Relaxed structures: Ni2In3

In Ni2In3, one In atom in 18 (11-fold site) was replaced by Mn, Cu or Bi. All runs used one cell of 30 atoms, in which the atoms and the lattice relaxed.

Mn substituting for In (11-fold site) in Ni2In3 (P-3m1), 1 in 18, spin-polarized, relaxed in r2SCAN:
{"group": "P31m", "cell": {"a": 7.566, "c": 10.555}, "sites": [["In", "1a", 0, 0, 0.1762], ["In", "2b", "1/3", "2/3", 0.177], ["In", "2b", "1/3", "2/3", 0.6794], ["In", "3c", 0, 0.3193, 0.8196], ["In", "3c", 0, 0.3338, 0.3239], ["In", "3c", 0, 0.6646, 0.9976], ["In", "3c", 0, 0.6702, 0.5068], ["Mn", "1a", 0, 0, 0.6688], ["Ni", "1a", 0, 0, 0.4294], ["Ni", "1a", 0, 0, 0.9276], ["Ni", "2b", "1/3", "2/3", 0.4309], ["Ni", "2b", "1/3", "2/3", 0.9293], ["Ni", "3c", 0, 0.3323, 0.5709], ["Ni", "3c", 0, 0.3328, 0.0696]]}

Mn substituting for In (11-fold site) in Ni2In3 (P-3m1), 1 in 18, spin-polarized, relaxed in PBEsol:
{"group": "P31m", "cell": {"a": 7.526, "c": 10.484}, "sites": [["In", "1a", 0, 0, 0.8237], ["In", "2b", "1/3", "2/3", 0.3199], ["In", "2b", "1/3", "2/3", 0.8227], ["In", "3c", 0, 0.3163, 0.1815], ["In", "3c", 0, 0.3336, 0.6763], ["In", "3c", 0, 0.6641, 0.0026], ["In", "3c", 0, 0.6694, 0.4918], ["Mn", "1a", 0, 0, 0.3329], ["Ni", "1a", 0, 0, 0.073], ["Ni", "1a", 0, 0, 0.5691], ["Ni", "2b", "1/3", "2/3", 0.0707], ["Ni", "2b", "1/3", "2/3", 0.5687], ["Ni", "3c", 0, 0.3298, 0.4292], ["Ni", "3c", 0, 0.3324, 0.9309]]}

Mn substituting for In (11-fold site) in Ni2In3 (P-3m1), 1 in 18, spin-polarized, relaxed in HISS:
{"group": "P31m", "cell": {"a": 7.529, "c": 10.527}, "sites": [["In", "1a", 0, 0, 0.1756], ["In", "2b", "1/3", "2/3", 0.1758], ["In", "2b", "1/3", "2/3", 0.6776], ["In", "3c", 0, 0.3244, 0.8219], ["In", "3c", 0, 0.3337, 0.3248], ["In", "3c", 0, 0.6657, 0.9978], ["In", "3c", 0, 0.671, 0.5045], ["Mn", "1a", 0, 0, 0.6708], ["Ni", "1a", 0, 0, 0.4269], ["Ni", "1a", 0, 0, 0.9289], ["Ni", "2b", "1/3", "2/3", 0.4294], ["Ni", "2b", "1/3", "2/3", 0.9289], ["Ni", "3c", 0, 0.3333, 0.0711], ["Ni", "3c", 0, 0.3355, 0.5713]]}

Mn substituting for In (11-fold site) in Ni2In3 (P-3m1), 1 in 18, spin-polarized, relaxed in HSE06:
{"group": "P31m", "cell": {"a": 7.571, "c": 10.574}, "sites": [["In", "1a", 0, 0, 0.8243], ["In", "2b", "1/3", "2/3", 0.3217], ["In", "2b", "1/3", "2/3", 0.8238], ["In", "3c", 0, 0.3224, 0.179], ["In", "3c", 0, 0.3338, 0.6755], ["In", "3c", 0, 0.6651, 0.0023], ["In", "3c", 0, 0.6709, 0.4945], ["Mn", "1a", 0, 0, 0.33], ["Ni", "1a", 0, 0, 0.0719], ["Ni", "1a", 0, 0, 0.5722], ["Ni", "2b", "1/3", "2/3", 0.071], ["Ni", "2b", "1/3", "2/3", 0.57], ["Ni", "3c", 0, 0.333, 0.9294], ["Ni", "3c", 0, 0.3345, 0.4288]]}

Cu substituting for In (11-fold site) in Ni2In3 (P-3m1), 1 in 18, relaxed in r2SCAN:
{"group": "P31m", "cell": {"a": 7.561, "c": 10.5}, "sites": [["Cu", "1a", 0, 0, 0.6685], ["In", "1a", 0, 0, 0.1783], ["In", "2b", "1/3", "2/3", 0.1767], ["In", "2b", "1/3", "2/3", 0.6808], ["In", "3c", 0, 0.3074, 0.815], ["In", "3c", 0, 0.335, 0.3239], ["In", "3c", 0, 0.6625, 0.9968], ["In", "3c", 0, 0.6765, 0.5121], ["Ni", "1a", 0, 0, 0.4303], ["Ni", "1a", 0, 0, 0.9333], ["Ni", "2b", "1/3", "2/3", 0.4316], ["Ni", "2b", "1/3", "2/3", 0.9289], ["Ni", "3c", 0, 0.3316, 0.0678], ["Ni", "3c", 0, 0.3403, 0.569]]}

Cu substituting for In (11-fold site) in Ni2In3 (P-3m1), 1 in 18, relaxed in PBEsol:
{"group": "P31m", "cell": {"a": 7.524, "c": 10.446}, "sites": [["Cu", "1a", 0, 0, 0.6688], ["In", "1a", 0, 0, 0.1785], ["In", "2b", "1/3", "2/3", 0.177], ["In", "2b", "1/3", "2/3", 0.6811], ["In", "3c", 0, 0.3072, 0.8147], ["In", "3c", 0, 0.335, 0.3235], ["In", "3c", 0, 0.6625, 0.9968], ["In", "3c", 0, 0.6764, 0.5123], ["Ni", "1a", 0, 0, 0.4304], ["Ni", "1a", 0, 0, 0.9334], ["Ni", "2b", "1/3", "2/3", 0.432], ["Ni", "2b", "1/3", "2/3", 0.9291], ["Ni", "3c", 0, 0.3316, 0.0675], ["Ni", "3c", 0, 0.3403, 0.5687]]}

Cu substituting for In (11-fold site) in Ni2In3 (P-3m1), 1 in 18, relaxed in HISS:
{"group": "P31m", "cell": {"a": 7.526, "c": 10.452}, "sites": [["Cu", "1a", 0, 0, 0.6696], ["In", "1a", 0, 0, 0.1766], ["In", "2b", "1/3", "2/3", 0.1754], ["In", "2b", "1/3", "2/3", 0.6791], ["In", "3c", 0, 0.3107, 0.8169], ["In", "3c", 0, 0.335, 0.325], ["In", "3c", 0, 0.6635, 0.997], ["In", "3c", 0, 0.6786, 0.5116], ["Ni", "1a", 0, 0, 0.4266], ["Ni", "1a", 0, 0, 0.9325], ["Ni", "2b", "1/3", "2/3", 0.4304], ["Ni", "2b", "1/3", "2/3", 0.9281], ["Ni", "3c", 0, 0.3326, 0.0692], ["Ni", "3c", 0, 0.3432, 0.5698]]}

Cu substituting for In (11-fold site) in Ni2In3 (P-3m1), 1 in 18, relaxed in HSE06:
{"group": "P31m", "cell": {"a": 7.571, "c": 10.5}, "sites": [["Cu", "1a", 0, 0, 0.6692], ["In", "1a", 0, 0, 0.1771], ["In", "2b", "1/3", "2/3", 0.1759], ["In", "2b", "1/3", "2/3", 0.6798], ["In", "3c", 0, 0.3093, 0.8162], ["In", "3c", 0, 0.3351, 0.3246], ["In", "3c", 0, 0.6631, 0.9969], ["In", "3c", 0, 0.6784, 0.512], ["Ni", "1a", 0, 0, 0.4276], ["Ni", "1a", 0, 0, 0.9328], ["Ni", "2b", "1/3", "2/3", 0.4309], ["Ni", "2b", "1/3", "2/3", 0.9285], ["Ni", "3c", 0, 0.3323, 0.0687], ["Ni", "3c", 0, 0.3429, 0.5694]]}

Bi substituting for In (11-fold site) in Ni2In3 (P-3m1), 1 in 18, relaxed in r2SCAN:
{"group": "P31m", "cell": {"a": 7.618, "c": 10.629}, "sites": [["Bi", "1a", 0, 0, 0.3202], ["In", "1a", 0, 0, 0.8226], ["In", "2b", "1/3", "2/3", 0.3257], ["In", "2b", "1/3", "2/3", 0.8233], ["In", "3c", 0, 0.3319, 0.6776], ["In", "3c", 0, 0.3487, 0.1737], ["In", "3c", 0, 0.6617, 0.506], ["In", "3c", 0, 0.669, 0.9971], ["Ni", "1a", 0, 0, 0.0671], ["Ni", "1a", 0, 0, 0.5717], ["Ni", "2b", "1/3", "2/3", 0.07], ["Ni", "2b", "1/3", "2/3", 0.5726], ["Ni", "3c", 0, 0.3295, 0.4285], ["Ni", "3c", 0, 0.3327, 0.9288]]}

Bi substituting for In (11-fold site) in Ni2In3 (P-3m1), 1 in 18, relaxed in PBEsol:
{"group": "P31m", "cell": {"a": 7.577, "c": 10.583}, "sites": [["Bi", "1a", 0, 0, 0.3199], ["In", "1a", 0, 0, 0.8221], ["In", "2b", "1/3", "2/3", 0.3253], ["In", "2b", "1/3", "2/3", 0.823], ["In", "3c", 0, 0.3322, 0.678], ["In", "3c", 0, 0.3484, 0.1741], ["In", "3c", 0, 0.6623, 0.5059], ["In", "3c", 0, 0.6689, 0.9971], ["Ni", "1a", 0, 0, 0.0663], ["Ni", "1a", 0, 0, 0.5717], ["Ni", "2b", "1/3", "2/3", 0.0696], ["Ni", "2b", "1/3", "2/3", 0.5723], ["Ni", "3c", 0, 0.3302, 0.429], ["Ni", "3c", 0, 0.3329, 0.9291]]}

Bi substituting for In (11-fold site) in Ni2In3 (P-3m1), 1 in 18, relaxed in HISS:
{"group": "P31m", "cell": {"a": 7.555, "c": 10.598}, "sites": [["Bi", "1a", 0, 0, 0.6784], ["In", "1a", 0, 0, 0.1759], ["In", "2b", "1/3", "2/3", 0.1762], ["In", "2b", "1/3", "2/3", 0.6736], ["In", "3c", 0, 0.331, 0.3227], ["In", "3c", 0, 0.3477, 0.8272], ["In", "3c", 0, 0.6605, 0.4937], ["In", "3c", 0, 0.6688, 0.0039], ["Ni", "1a", 0, 0, 0.4295], ["Ni", "1a", 0, 0, 0.9292], ["Ni", "2b", "1/3", "2/3", 0.4266], ["Ni", "2b", "1/3", "2/3", 0.9292], ["Ni", "3c", 0, 0.3279, 0.5728], ["Ni", "3c", 0, 0.3323, 0.0716]]}

Bi substituting for In (11-fold site) in Ni2In3 (P-3m1), 1 in 18, relaxed in HSE06:
{"group": "P31m", "cell": {"a": 7.604, "c": 10.649}, "sites": [["Bi", "1a", 0, 0, 0.3214], ["In", "1a", 0, 0, 0.8237], ["In", "2b", "1/3", "2/3", 0.3262], ["In", "2b", "1/3", "2/3", 0.8236], ["In", "3c", 0, 0.331, 0.9964], ["In", "3c", 0, 0.3392, 0.5062], ["In", "3c", 0, 0.6522, 0.173], ["In", "3c", 0, 0.6688, 0.6774], ["Ni", "1a", 0, 0, 0.0697], ["Ni", "1a", 0, 0, 0.5711], ["Ni", "2b", "1/3", "2/3", 0.0705], ["Ni", "2b", "1/3", "2/3", 0.5732], ["Ni", "3c", 0, 0.6675, 0.9285], ["Ni", "3c", 0, 0.6718, 0.4274]]}
